Relaxed structures: V3Sn

In V3Sn, one Sn atom in 8 was replaced by Cr or Pd. All runs used one cell of 32 atoms, in which the atoms and the lattice relaxed.

Cr substituting for Sn in V3Sn (Pm-3n), 1 in 8, relaxed in r2SCAN:
{"group": "Im-3", "cell": {"a": 9.811}, "sites": [["Cr", "2a", 0, 0, 0], ["Sn", "6b", 0, 0, 0.5], ["Sn", "8c", 0.25, 0.25, 0.25], ["V", "24g", 0, 0.1199, 0.2397], ["V", "24g", 0, 0.3756, 0.2484]]}

Cr substituting for Sn in V3Sn (Pm-3n), 1 in 8, relaxed in PBEsol:
{"group": "Im-3", "cell": {"a": 9.742}, "sites": [["Cr", "2a", 0, 0, 0], ["Sn", "6b", 0, 0, 0.5], ["Sn", "8c", 0.25, 0.25, 0.25], ["V", "24g", 0, 0.1197, 0.2392], ["V", "24g", 0, 0.3766, 0.2485]]}

Cr substituting for Sn in V3Sn (Pm-3n), 1 in 8, relaxed in r2SCAN+rVV10:
{"group": "Im-3", "cell": {"a": 9.783}, "sites": [["Cr", "2a", 0, 0, 0], ["Sn", "6b", 0, 0, 0.5], ["Sn", "8c", 0.25, 0.25, 0.25], ["V", "24g", 0, 0.12, 0.2399], ["V", "24g", 0, 0.3755, 0.2484]]}

Cr substituting for Sn in V3Sn (Pm-3n), 1 in 8, relaxed in HSE06:
{"group": "Im-3", "cell": {"a": 9.759}, "sites": [["Cr", "2a", 0, 0, 0], ["Sn", "6b", 0, 0, 0.5], ["Sn", "8c", 0.25, 0.25, 0.25], ["V", "24g", 0, 0.1203, 0.2395], ["V", "24g", 0, 0.3749, 0.2482]]}

Pd substituting for Sn in V3Sn (Pm-3n), 1 in 8, relaxed in r2SCAN:
{"group": "Im-3", "cell": {"a": 9.831}, "sites": [["Pd", "2a", 0, 0, 0], ["Sn", "6b", 0, 0, 0.5], ["Sn", "8c", 0.25, 0.25, 0.25], ["V", "24g", 0, 0.1206, 0.2471], ["V", "24g", 0, 0.3725, 0.2473]]}

Pd substituting for Sn in V3Sn (Pm-3n), 1 in 8, relaxed in PBEsol:
{"group": "Im-3", "cell": {"a": 9.762}, "sites": [["Pd", "2a", 0, 0, 0], ["Sn", "6b", 0, 0, 0.5], ["Sn", "8c", 0.25, 0.25, 0.25], ["V", "24g", 0, 0.1205, 0.2464], ["V", "24g", 0, 0.3725, 0.2477]]}

Pd substituting for Sn in V3Sn (Pm-3n), 1 in 8, relaxed in r2SCAN+rVV10:
{"group": "Im-3", "cell": {"a": 9.803}, "sites": [["Pd", "2a", 0, 0, 0], ["Sn", "6b", 0, 0, 0.5], ["Sn", "8c", 0.25, 0.25, 0.25], ["V", "24g", 0, 0.1207, 0.2471], ["V", "24g", 0, 0.3725, 0.2474]]}

Pd substituting for Sn in V3Sn (Pm-3n), 1 in 8, relaxed in HSE06:
{"group": "Im-3", "cell": {"a": 9.783}, "sites": [["Pd", "2a", 0, 0, 0], ["Sn", "6b", 0, 0, 0.5], ["Sn", "8c", 0.25, 0.25, 0.25], ["V", "24g", 0, 0.1205, 0.2484], ["V", "24g", 0, 0.3724, 0.2462]]}
